Cu4Ag5 (I4/mmm)

This crystal was modelled from Au4Ag5 (I4/mmm) by replacing Au by Cu.

The geometry is from r2SCAN (VASP, 500 eV cutoff) under symmetry constraints. Values from PBEsol (VASP) and the machine-learned potential SevenNet-0 follow a separate relaxation.

Computing times, on virtual CPUs of a shared Intel Xeon server
Method | k-points | One run
r2SCAN (VASP) | 9×9×9 | not given
r2SCAN (GPAW) | 9×9×9 | 10 min on 8 CPUs
PBEsol (VASP) | 9×9×9 | not given
SevenNet-0 | n/a | under 1 s on 1 CPU
One run is the wall time to compute the 9-atom cell from scratch, at fixed geometry with those k-points, plus any analysis of its bands, orbitals and charges, which differs between methods.

The density of states is a broadened average over interpolated bands, and can be 20% or more from the value at the Fermi level itself.

The crystal is tetragonal (I4/mmm). Its primitive cell in POSCAR format:
Cu4Ag5
1.0
-4.1213 4.1213 1.9647
4.1213 -4.1213 1.9647
4.1213 4.1213 -1.9647
Ag Cu
5 4
Direct
0 0 0
0.3298 0.3298 0.6597
0.6702 0.6702 0.3403
0.3298 0.6702 0
0.6702 0.3298 0
0 0.3501 0.3501
0 0.6499 0.6499
0.3501 0 0.3501
0.6499 0 0.6499

Formation energy (eV/atom): r2SCAN gives 0.106, PBEsol gives 0.090, SevenNet-0 gives 0.088
Volume per atom (Å³): r2SCAN gives 14.83, PBEsol gives 14.40, SevenNet-0 gives 15.35
Bulk modulus (GPa): SevenNet-0 gives 102
Density of states at E_F (states/eV per atom): r2SCAN gives 0.27, PBEsol gives 0.28

It has no band gap in r2SCAN.

At 0 K, SevenNet-0 finds no imaginary vibration in a supercell of 72 atoms. In r2SCAN it is unstable against its elements.